Relaxed structures: TaSn4Se10

In TaSn4Se10, one Sn atom in 12 (site 2 of 2) was replaced by Nb, Sb or Bi. All runs used one cell of 45 atoms, in which the atoms and the lattice relaxed.

TaSn4Se10 (P-3m1), relaxed in HSE06+D3(BJ):
{"group": "P-3m1", "cell": {"a": 3.709, "c": 29.928}, "sites": [["Se", "2d", "1/3", "2/3", 0.0509], ["Se", "2d", "1/3", "2/3", 0.2492], ["Se", "2d", "1/3", "2/3", 0.4517], ["Se", "2d", "1/3", "2/3", 0.6545], ["Se", "2d", "1/3", "2/3", 0.857], ["Sn", "2c", 0, 0, 0.1961], ["Sn", "2c", 0, 0, 0.3986], ["Ta", "1a", 0, 0, 0]]}

Nb substituting for Sn (site 2 of 2) in TaSn4Se10 (P-3m1), 1 in 12, relaxed in r2SCAN+D3(BJ):
{"group": "P31m", "cell": {"a": 6.513, "c": 31.082}, "sites": [["Nb", "1a", 0, 0, 0.2071], ["Se", "3c", 0, 0.3045, 0.1475], ["Se", "3c", 0, 0.3331, 0.3464], ["Se", "3c", 0, 0.3331, 0.9521], ["Se", "3c", 0, 0.3333, 0.7522], ["Se", "3c", 0, 0.3334, 0.5492], ["Se", "3c", 0, 0.6663, 0.0494], ["Se", "3c", 0, 0.6666, 0.449], ["Se", "3c", 0, 0.6667, 0.8548], ["Se", "3c", 0, 0.6667, 0.6518], ["Se", "3c", 0, 0.6706, 0.2477], ["Sn", "1a", 0, 0, 0.3977], ["Sn", "1a", 0, 0, 0.6005], ["Sn", "1a", 0, 0, 0.8034], ["Sn", "2b", "1/3", "2/3", 0.1926], ["Sn", "2b", "1/3", "2/3", 0.3977], ["Sn", "2b", "1/3", "2/3", 0.6005], ["Sn", "2b", "1/3", "2/3", 0.8034], ["Ta", "1a", 0, 0, 0.0008], ["Ta", "2b", "1/3", "2/3", 0.0008]]}

Nb substituting for Sn (site 2 of 2) in TaSn4Se10 (P-3m1), 1 in 12, relaxed in rVV10:
{"group": "P31m", "cell": {"a": 6.665, "c": 30.702}, "sites": [["Nb", "1a", 0, 0, 0.2095], ["Se", "3c", 0, 0.2974, 0.1463], ["Se", "3c", 0, 0.333, 0.9505], ["Se", "3c", 0, 0.3331, 0.3455], ["Se", "3c", 0, 0.3333, 0.7491], ["Se", "3c", 0, 0.3333, 0.5472], ["Se", "3c", 0, 0.666, 0.0499], ["Se", "3c", 0, 0.6665, 0.4521], ["Se", "3c", 0, 0.6667, 0.8558], ["Se", "3c", 0, 0.6667, 0.6539], ["Se", "3c", 0, 0.6742, 0.2502], ["Sn", "1a", 0, 0, 0.3989], ["Sn", "1a", 0, 0, 0.6005], ["Sn", "1a", 0, 0, 0.8024], ["Sn", "2b", "1/3", "2/3", 0.1917], ["Sn", "2b", "1/3", "2/3", 0.3987], ["Sn", "2b", "1/3", "2/3", 0.6005], ["Sn", "2b", "1/3", "2/3", 0.8024], ["Ta", "1a", 0, 0, 0.0002], ["Ta", "2b", "1/3", "2/3", 0.0003]]}

Nb substituting for Sn (site 2 of 2) in TaSn4Se10 (P-3m1), 1 in 12, relaxed in HSE06+D3(BJ):
{"group": "P31m", "cell": {"a": 6.422, "c": 29.829}, "sites": [["Nb", "1a", 0, 0, 0.2064], ["Se", "3c", 0, 0.3044, 0.1452], ["Se", "3c", 0, 0.3327, 0.3442], ["Se", "3c", 0, 0.333, 0.9498], ["Se", "3c", 0, 0.3333, 0.5474], ["Se", "3c", 0, 0.3333, 0.7506], ["Se", "3c", 0, 0.6661, 0.052], ["Se", "3c", 0, 0.6662, 0.4507], ["Se", "3c", 0, 0.6666, 0.6539], ["Se", "3c", 0, 0.6667, 0.8572], ["Se", "3c", 0, 0.6708, 0.2493], ["Sn", "1a", 0, 0, 0.3976], ["Sn", "1a", 0, 0, 0.6006], ["Sn", "1a", 0, 0, 0.8039], ["Sn", "2b", "1/3", "2/3", 0.1921], ["Sn", "2b", "1/3", "2/3", 0.3973], ["Sn", "2b", "1/3", "2/3", 0.6006], ["Sn", "2b", "1/3", "2/3", 0.8039], ["Ta", "1a", 0, 0, 0.001], ["Ta", "2b", "1/3", "2/3", 0.0009]]}

Sb substituting for Sn (site 2 of 2) in TaSn4Se10 (P-3m1), 1 in 12, relaxed in r2SCAN+D3(BJ):
{"group": "P31m", "cell": {"a": 6.517, "c": 31.242}, "sites": [["Sb", "1a", 0, 0, 0.1969], ["Se", "3c", 0, 0.3333, 0.5503], ["Se", "3c", 0, 0.3333, 0.951], ["Se", "3c", 0, 0.3333, 0.3483], ["Se", "3c", 0, 0.3333, 0.7522], ["Se", "3c", 0, 0.3405, 0.145], ["Se", "3c", 0, 0.6597, 0.2486], ["Se", "3c", 0, 0.6665, 0.4504], ["Se", "3c", 0, 0.6665, 0.0477], ["Se", "3c", 0, 0.6666, 0.6523], ["Se", "3c", 0, 0.6666, 0.8543], ["Sn", "1a", 0, 0, 0.3994], ["Sn", "1a", 0, 0, 0.6012], ["Sn", "1a", 0, 0, 0.8032], ["Sn", "2b", "1/3", "2/3", 0.1969], ["Sn", "2b", "1/3", "2/3", 0.3993], ["Sn", "2b", "1/3", "2/3", 0.6012], ["Sn", "2b", "1/3", "2/3", 0.8032], ["Ta", "1a", 0, 0, 0.9993], ["Ta", "2b", "1/3", "2/3", 0.9993]]}

Sb substituting for Sn (site 2 of 2) in TaSn4Se10 (P-3m1), 1 in 12, relaxed in rVV10:
{"group": "P31m", "cell": {"a": 6.671, "c": 30.782}, "sites": [["Sb", "1a", 0, 0, 0.1978], ["Se", "3c", 0, 0.3333, 0.9497], ["Se", "3c", 0, 0.3333, 0.7491], ["Se", "3c", 0, 0.3334, 0.5479], ["Se", "3c", 0, 0.3339, 0.3464], ["Se", "3c", 0, 0.3414, 0.1438], ["Se", "3c", 0, 0.6603, 0.2519], ["Se", "3c", 0, 0.6666, 0.0487], ["Se", "3c", 0, 0.6666, 0.4529], ["Se", "3c", 0, 0.6666, 0.8554], ["Se", "3c", 0, 0.6666, 0.6543], ["Sn", "1a", 0, 0, 0.3996], ["Sn", "1a", 0, 0, 0.601], ["Sn", "1a", 0, 0, 0.8021], ["Sn", "2b", "1/3", "2/3", 0.198], ["Sn", "2b", "1/3", "2/3", 0.3997], ["Sn", "2b", "1/3", "2/3", 0.601], ["Sn", "2b", "1/3", "2/3", 0.8021], ["Ta", "1a", 0, 0, 0.9993], ["Ta", "2b", "1/3", "2/3", 0.9991]]}

Sb substituting for Sn (site 2 of 2) in TaSn4Se10 (P-3m1), 1 in 12, relaxed in HSE06+D3(BJ):
{"group": "P31m", "cell": {"a": 6.427, "c": 29.984}, "sites": [["Sb", "1a", 0, 0, 0.1966], ["Se", "3c", 0, 0.3333, 0.9485], ["Se", "3c", 0, 0.3333, 0.3463], ["Se", "3c", 0, 0.3333, 0.7505], ["Se", "3c", 0, 0.3333, 0.5484], ["Se", "3c", 0, 0.3403, 0.1427], ["Se", "3c", 0, 0.66, 0.2503], ["Se", "3c", 0, 0.6663, 0.0502], ["Se", "3c", 0, 0.6664, 0.4524], ["Se", "3c", 0, 0.6666, 0.8564], ["Se", "3c", 0, 0.6666, 0.6544], ["Sn", "1a", 0, 0, 0.3994], ["Sn", "1a", 0, 0, 0.6013], ["Sn", "1a", 0, 0, 0.8034], ["Sn", "2b", "1/3", "2/3", 0.1966], ["Sn", "2b", "1/3", "2/3", 0.3993], ["Sn", "2b", "1/3", "2/3", 0.6013], ["Sn", "2b", "1/3", "2/3", 0.8034], ["Ta", "1a", 0, 0, 0.9993], ["Ta", "2b", "1/3", "2/3", 0.9993]]}

Bi substituting for Sn (site 2 of 2) in TaSn4Se10 (P-3m1), 1 in 12, relaxed in r2SCAN+D3(BJ):
{"group": "P31m", "cell": {"a": 6.536, "c": 31.19}, "sites": [["Bi", "1a", 0, 0, 0.1969], ["Se", "3c", 0, 0.3325, 0.349], ["Se", "3c", 0, 0.3333, 0.5505], ["Se", "3c", 0, 0.3333, 0.752], ["Se", "3c", 0, 0.3334, 0.9509], ["Se", "3c", 0, 0.3519, 0.1435], ["Se", "3c", 0, 0.6464, 0.2491], ["Se", "3c", 0, 0.666, 0.451], ["Se", "3c", 0, 0.6666, 0.6525], ["Se", "3c", 0, 0.6666, 0.854], ["Se", "3c", 0, 0.6668, 0.0475], ["Sn", "1a", 0, 0, 0.4001], ["Sn", "1a", 0, 0, 0.6014], ["Sn", "1a", 0, 0, 0.8029], ["Sn", "2b", "1/3", "2/3", 0.1963], ["Sn", "2b", "1/3", "2/3", 0.3998], ["Sn", "2b", "1/3", "2/3", 0.6014], ["Sn", "2b", "1/3", "2/3", 0.8029], ["Ta", "1a", 0, 0, 0.9993], ["Ta", "2b", "1/3", "2/3", 0.9992]]}

Bi substituting for Sn (site 2 of 2) in TaSn4Se10 (P-3m1), 1 in 12, relaxed in rVV10:
{"group": "P31m", "cell": {"a": 6.69, "c": 30.744}, "sites": [["Bi", "1a", 0, 0, 0.1977], ["Se", "3c", 0, 0.3321, 0.3471], ["Se", "3c", 0, 0.3333, 0.5482], ["Se", "3c", 0, 0.3333, 0.7489], ["Se", "3c", 0, 0.3335, 0.9494], ["Se", "3c", 0, 0.3532, 0.1427], ["Se", "3c", 0, 0.6487, 0.2525], ["Se", "3c", 0, 0.6656, 0.4535], ["Se", "3c", 0, 0.6666, 0.6544], ["Se", "3c", 0, 0.6666, 0.8551], ["Se", "3c", 0, 0.667, 0.0483], ["Sn", "1a", 0, 0, 0.4005], ["Sn", "1a", 0, 0, 0.6012], ["Sn", "1a", 0, 0, 0.8019], ["Sn", "2b", "1/3", "2/3", 0.1979], ["Sn", "2b", "1/3", "2/3", 0.4], ["Sn", "2b", "1/3", "2/3", 0.6011], ["Sn", "2b", "1/3", "2/3", 0.8019], ["Ta", "1a", 0, 0, 0.9992], ["Ta", "2b", "1/3", "2/3", 0.9988]]}

Bi substituting for Sn (site 2 of 2) in TaSn4Se10 (P-3m1), 1 in 12, relaxed in HSE06+D3(BJ):
{"group": "P31m", "cell": {"a": 6.445, "c": 29.907}, "sites": [["Bi", "1a", 0, 0, 0.1971], ["Se", "3c", 0, 0.3315, 0.3471], ["Se", "3c", 0, 0.3332, 0.5486], ["Se", "3c", 0, 0.3333, 0.7501], ["Se", "3c", 0, 0.3335, 0.9482], ["Se", "3c", 0, 0.3512, 0.1415], ["Se", "3c", 0, 0.6464, 0.2512], ["Se", "3c", 0, 0.6652, 0.4531], ["Se", "3c", 0, 0.6665, 0.6545], ["Se", "3c", 0, 0.6666, 0.856], ["Se", "3c", 0, 0.6668, 0.0499], ["Sn", "1a", 0, 0, 0.4005], ["Sn", "1a", 0, 0, 0.6014], ["Sn", "1a", 0, 0, 0.8029], ["Sn", "2b", "1/3", "2/3", 0.1963], ["Sn", "2b", "1/3", "2/3", 0.3997], ["Sn", "2b", "1/3", "2/3", 0.6014], ["Sn", "2b", "1/3", "2/3", 0.8029], ["Ta", "1a", 0, 0, 0.9991], ["Ta", "2b", "1/3", "2/3", 0.9991]]}
